Computed properties of Ta8CoNi3 (P422)

This crystal was modelled from Ta2Co (I4/mcm) by replacing 75% of the Co by Ni in an ordered pattern.

How was it computed?
VASP relaxed the cell in PBE, with PBE PAW potentials (Co, Ni, Ta_pv), a 450 eV cutoff, Gaussian smearing of 0.1 eV. A copy was also relaxed with the machine-learned potential PET-OMat-S.

Computing times, on virtual CPUs of a shared server
Method | k-points | One run
PBE (VASP) | 7×5×5 | 2.6 min on 2 CPUs
PET-OMat-S | n/a | under 1 s on 1 CPU
One run is the wall time to compute the 12-atom cell from scratch, at fixed geometry with those k-points, plus any analysis of its bands, orbitals and charges, which differs between methods.

The density of states is a broadened average over interpolated bands, and can be 20% or more from the value at the Fermi level itself. The properties listed below are for a state with no moment on Co or Ni.

Where are the atoms?
data_Ta8CoNi3
_symmetry_space_group_name_H-M 'P422'
_symmetry_Int_Tables_number 89
_cell_length_a 6.204
_cell_length_b 6.204
_cell_length_c 4.892
_cell_angle_alpha 90
_cell_angle_beta 90
_cell_angle_gamma 90
loop_
_atom_site_label
_atom_site_fract_x
_atom_site_fract_y
_atom_site_fract_z
Ni1 0 0 0
Ni2 0.5 0.5 0.5
Ni3 0 0 0.5
Co1 0.5 0.5 0
Ta1 0.1607 0.3423 0.2494

What does the calculation predict?
Property | PBE | PET-OMat-S
Formation energy (eV/atom) | −0.238 | −0.240
Volume per atom (Å³) | 15.69 | 15.60
Bulk modulus (GPa) | n/a | 206
Density of states within 0.4 eV of E_F (states/eV per atom) | 0.93 | n/a

It has no band gap in PBE.

What is known of its stability?
At 0 K, PET-OMat-S finds no imaginary vibration in a supercell of 24 atoms.